Relaxed structures: TiSiC2

In TiSiC2, every Ti atom was replaced by Zr, Nb, Hf or Ta. Each began in the structure of TiSiC2, and the atoms and the lattice relaxed within its symmetry.

ZrSiC2 (P3m1), relaxed in PBEsol (VASP):
{"group": "P3m1", "cell": {"a": 3.295, "c": 16.792}, "sites": [["C", "1a", 0, 0, 0.3798], ["C", "1a", 0, 0, 0.8586], ["C", "1b", "1/3", "2/3", 0.0465], ["C", "1b", "1/3", "2/3", 0.7121], ["C", "1c", "2/3", "1/3", 0.1929], ["C", "1c", "2/3", "1/3", 0.5651], ["Si", "1b", "1/3", "2/3", 0.1594], ["Si", "1b", "1/3", "2/3", 0.826], ["Si", "1c", "2/3", "1/3", 0.6772], ["Zr", "1a", 0, 0, 0.5105], ["Zr", "1a", 0, 0, 0.9914], ["Zr", "1c", "2/3", "1/3", 0.3266]]}

NbSiC2 (P3m1), relaxed in PBEsol (VASP):
{"group": "P3m1", "cell": {"a": 3.188, "c": 16.492}, "sites": [["C", "1a", 0, 0, 0.3789], ["C", "1a", 0, 0, 0.8627], ["C", "1b", "1/3", "2/3", 0.0458], ["C", "1b", "1/3", "2/3", 0.7117], ["C", "1c", "2/3", "1/3", 0.1951], ["C", "1c", "2/3", "1/3", 0.5611], ["Nb", "1a", 0, 0, 0.5031], ["Nb", "1a", 0, 0, 0.9927], ["Nb", "1c", "2/3", "1/3", 0.3269], ["Si", "1b", "1/3", "2/3", 0.1643], ["Si", "1b", "1/3", "2/3", 0.8281], ["Si", "1c", "2/3", "1/3", 0.6758]]}

HfSiC2 (P3m1), held on the lattice of TiSiC2, relaxed in PBEsol (VASP):
{"group": "P3m1", "cell": {"a": 3.176, "c": 15.896}, "sites": [["C", "1a", 0, 0, 0.3792], ["C", "1a", 0, 0, 0.8586], ["C", "1b", "1/3", "2/3", 0.0463], ["C", "1b", "1/3", "2/3", 0.7119], ["C", "1c", "2/3", "1/3", 0.1926], ["C", "1c", "2/3", "1/3", 0.5642], ["Hf", "1a", 0, 0, 0.5096], ["Hf", "1a", 0, 0, 0.9912], ["Hf", "1c", "2/3", "1/3", 0.3261], ["Si", "1b", "1/3", "2/3", 0.1607], ["Si", "1b", "1/3", "2/3", 0.8277], ["Si", "1c", "2/3", "1/3", 0.678]]}
